Na2SrAsF (P4/mmm)

Na2SrAsF was modelled from Na2SrBiF (P4/mmm) by replacing Bi by As.

VASP relaxed the cell in HSE06, with PBE PAW potentials (F, Na_pv, As, Sr_sv), a 520 eV cutoff, Gaussian smearing of 0.02 eV, 25% exact exchange screened at 0.2 1/Å, and energies, forces and stresses corrected to twice the k-points along each axis by r2SCAN's change. That geometry also served for G0W0@PBEsol (VASP).

Computing times, on virtual CPUs of a shared Intel Xeon server
Method | k-points | One run
HSE06 (VASP) | 4×4×4 | not given
r2SCAN (VASP) | 5×5×5 | not given
MS2 (GPAW) | 5×5×5 | 70 s on 2 CPUs
r2SCANh (VASP) | 3×3×3 | not given
G0W0@PBEsol (VASP) | 3×3×3 | not given
evGW0@r2SCAN (VASP) | 3×3×2 | not given
One run is the wall time to compute the 5-atom cell from scratch, at fixed geometry with those k-points, plus any analysis of its bands, orbitals and charges, which differs between methods. Semilocal runs correct the energies, forces and stresses of HSE06 (VASP) for a coarse k-mesh, and a single run's time leaves them out.

A machine-learned potential finds that this structure, once disturbed, distorts and gains at least 26 meV per atom. The G0W0@PBEsol gap is rough, as its basis and k-mesh aren't fully converged. The HSE06 k-mesh is coarse, which can put its gap about 0.05 eV off.

Method | Band gap (eV) | Formation energy (eV/atom) | Volume per atom (Å³)
HSE06 | 1.24 | −1.657 | 21.22
G0W0@PBEsol | 1.43 | n/a | n/a

In HSE06 the gap is indirect; the valence edge is mainly As p; the conduction edge is mainly Na s and As s. The self-consistent evGW0@r2SCAN in the program VASP gives a band gap of 1.79 eV. All-electron PBEsol in the program FLEUR disagrees on the band gap, giving 0.44 eV. Local-orbital LDA in the program SIESTA disagrees on the band gap, giving 0.47 eV.

At 0 K, PBEsol in the program VASP finds no imaginary vibration at the zone centre, though the machine-learned potential PET-MAD-S 1.6 finds it unstable, with imaginary vibration in a supercell of 40 atoms (down to 69i cm⁻¹).

The crystal is tetragonal (P4/mmm). Its primitive cell in JSON:
{"lattice_angstrom": [[4.5761, 0.0, 0.0], [0.0, 4.5761, 0.0], [0.0, 0.0, 5.0668]], "species": ["F", "Na", "Na", "Sr", "As"], "fractional": [[0.0, 0.0, 0.5], [0.0, 0.5, 0.5], [0.5, 0.0, 0.5], [0.0, 0.0, 0.0], [0.5, 0.5, 0.0]]}